Relaxed structures: LaYO3

Hydrostatic pressure was applied to LaYO3. The atoms and the lattice relaxed at each pressure.

LaYO3 (P-3m1), relaxed in r2SCAN (VASP):
{"group": "P-3m1", "cell": {"a": 3.798, "c": 11.983}, "sites": [["La", "2d", "1/3", "2/3", 0.365], ["O", "2c", 0, 0, 0.2358], ["O", "2d", "1/3", "2/3", 0.0714], ["O", "2d", "1/3", "2/3", 0.575], ["Y", "2d", "1/3", "2/3", 0.8827]]}

LaYO3 (P-3m1), at 2.5 GPa, relaxed in r2SCAN (VASP):
{"group": "P-3m1", "cell": {"a": 3.784, "c": 11.851}, "sites": [["La", "2d", "1/3", "2/3", 0.3644], ["O", "2c", 0, 0, 0.2357], ["O", "2d", "1/3", "2/3", 0.0719], ["O", "2d", "1/3", "2/3", 0.575], ["Y", "2d", "1/3", "2/3", 0.8821]]}

LaYO3 (P-3m1), at 2.5 GPa, relaxed in PBEsol (VASP):
{"group": "P-3m1", "cell": {"a": 3.763, "c": 11.693}, "sites": [["La", "2d", "1/3", "2/3", 0.3643], ["O", "2c", 0, 0, 0.2363], ["O", "2d", "1/3", "2/3", 0.0724], ["O", "2d", "1/3", "2/3", 0.5746], ["Y", "2d", "1/3", "2/3", 0.8816]]}

LaYO3 (P-3m1), at 5 GPa, relaxed in r2SCAN (VASP):
{"group": "P-3m1", "cell": {"a": 3.771, "c": 11.725}, "sites": [["La", "2d", "1/3", "2/3", 0.3639], ["O", "2c", 0, 0, 0.2357], ["O", "2d", "1/3", "2/3", 0.0725], ["O", "2d", "1/3", "2/3", 0.575], ["Y", "2d", "1/3", "2/3", 0.8815]]}

LaYO3 (P-3m1), at 5 GPa, relaxed in PBEsol (VASP):
{"group": "P-3m1", "cell": {"a": 3.75, "c": 11.568}, "sites": [["La", "2d", "1/3", "2/3", 0.3637], ["O", "2c", 0, 0, 0.2362], ["O", "2d", "1/3", "2/3", 0.073], ["O", "2d", "1/3", "2/3", 0.5747], ["Y", "2d", "1/3", "2/3", 0.881]]}

LaYO3 (P-3m1), at 7.5 GPa, relaxed in r2SCAN (VASP):
{"group": "P-3m1", "cell": {"a": 3.759, "c": 11.608}, "sites": [["La", "2d", "1/3", "2/3", 0.3634], ["O", "2c", 0, 0, 0.2356], ["O", "2d", "1/3", "2/3", 0.073], ["O", "2d", "1/3", "2/3", 0.5751], ["Y", "2d", "1/3", "2/3", 0.881]]}

LaYO3 (P-3m1), at 7.5 GPa, relaxed in PBEsol (VASP):
{"group": "P-3m1", "cell": {"a": 3.739, "c": 11.45}, "sites": [["La", "2d", "1/3", "2/3", 0.3631], ["O", "2c", 0, 0, 0.236], ["O", "2d", "1/3", "2/3", 0.0735], ["O", "2d", "1/3", "2/3", 0.5748], ["Y", "2d", "1/3", "2/3", 0.8805]]}
